Crystal record: Ba4LiCu2AgAs4 (Cm)

This crystal was modelled from BaCuAs (Cmcm) by making a 2 + 2 superlattice of Cu and Li (001) planes (on the ordered crystal's own axes), then replacing 50% of the Li by Ag in an ordered pattern.

Method
We optimised the atoms and lattice with plane-wave HSE06 in VASP, keeping the symmetry. For comparison we relaxed it with r2SCAN (VASP) and the machine-learned potential PET-MAD-S 1.6.

Computing times, on virtual CPUs of a shared Intel Xeon server
Method | k-points | One run
HSE06 (VASP) | 3×3×2 | not given
r2SCAN (VASP) | 7×7×4 | not given
TASK (GPAW) | 7×7×4 | 9.9 min on 8 CPUs
sX-LDA (VASP) | 4×4×2 | not given
PET-MAD-S 1.6 | n/a | under 1 s on 1 CPU
One run is the wall time to compute the 12-atom cell from scratch, at fixed geometry with those k-points, plus any analysis of its bands, orbitals and charges, which differs between methods. Semilocal runs correct the energies, forces and stresses of HSE06 (VASP) for a coarse k-mesh, and a single run's time leaves them out.

The HSE06 k-mesh is coarse, which can put its gap about 0.05 eV off.

Structure
The crystal is monoclinic (Cm). Its primitive cell in fractional coordinates:
a, b, c = 4.865, 8.008, 9.943 Å; α, β, γ = 89.93°, 90°, 107.68°
Ag 0.9987 0.9973 0.7453
Cu 0.0042 0.0085 0.2501
Cu 0.0049 0.0097 0.0051
Li 0.9937 0.9874 0.4917
As 0.8584 0.7168 0.6192
As 0.8734 0.7469 0.1269
As 0.1363 0.2727 0.8833
As 0.1327 0.2654 0.3756
Ba 0.6516 0.3031 0.6277
Ba 0.6506 0.3013 0.1303
Ba 0.3501 0.7002 0.8743
Ba 0.3454 0.6908 0.3705

Stability
At 0 K, PET-MAD-S 1.6 finds no imaginary vibration in a supercell of 48 atoms. Its HSE06 energy of mixing from Ba2LiCuAs2 and Ba2CuAgAs2 in the Amm2 structure is −8 meV/atom.

Properties
Method | Band gap (eV) | Formation energy (eV/atom) | Volume per atom (Å³) | Bulk modulus (GPa)
HSE06 | 0.65 | −0.885 | 30.76 | n/a
r2SCAN | 0.32 | −0.907 | 30.69 | n/a
PET-MAD-S 1.6 | n/a | −0.914 | 30.41 | 37

In HSE06 the conduction edge is mainly Ba d and Cu p. LDA in the program VASP disagrees on the band gap, giving 0.00 eV. PBEsol in the program GPAW disagrees on the band gap, giving 0.00 eV.